Relaxed structures: GaVC2

One point defect at a time was put into GaVC2: C vacancy (next to 3 Ga and 1 V); C vacancy (next to 1 Ga and 3 V). The perfect cell has 28 atoms. Its lattice was held, and the atoms relaxed.

GaVC2 (R3m), relaxed in PBE (GPAW):
{"group": "R3m", "cell": {"a": 3.315, "c": 15.676}, "sites": [["C", "3a", 0, 0, 0.1327], ["C", "3a", 0, 0, 0.6183], ["Ga", "3a", 0, 0, 0.9971], ["V", "3a", 0, 0, 0.5019]]}

A neutral C vacancy (next to 3 Ga and 1 V) in GaVC2 (R3m), 28-atom cell, spin-polarized, relaxed in PBE (GPAW):
{"group": "R3", "cell": {"a": 8.772, "c": 15.676}, "sites": [["C", "3a", 0, 0, 0.1521], ["C", "9b", 0.048, 0.2326, 0.8202], ["C", "9b", 0.0505, 0.2413, 0.3334], ["C", "9b", 0.1433, 0.7198, 0.6673], ["C", "9b", 0.1467, 0.7153, 0.1542], ["Ga", "3a", 0, 0, 0.2884], ["Ga", "9b", 0.0517, 0.2387, 0.9557], ["Ga", "9b", 0.1512, 0.712, 0.2889], ["V", "3a", 0, 0, 0.7779], ["V", "9b", 0.0497, 0.2411, 0.4506], ["V", "9b", 0.1415, 0.7147, 0.7844]]}

A neutral C vacancy (next to 1 Ga and 3 V) in GaVC2 (R3m), 28-atom cell, spin-polarized, relaxed in PBE (GPAW):
{"group": "R3", "cell": {"a": 8.772, "c": 15.676}, "sites": [["C", "3a", 0, 0, 0.5243], ["C", "9b", 0.0472, 0.2387, 0.6773], ["C", "9b", 0.0497, 0.2368, 0.1883], ["C", "9b", 0.1421, 0.7134, 0.0094], ["C", "9b", 0.1442, 0.7151, 0.5271], ["Ga", "3a", 0, 0, 0.1406], ["Ga", "9b", 0.0488, 0.2398, 0.8139], ["Ga", "9b", 0.1422, 0.7121, 0.1458], ["V", "3a", 0, 0, 0.6416], ["V", "9b", 0.0471, 0.2366, 0.3063], ["V", "9b", 0.1392, 0.716, 0.643]]}
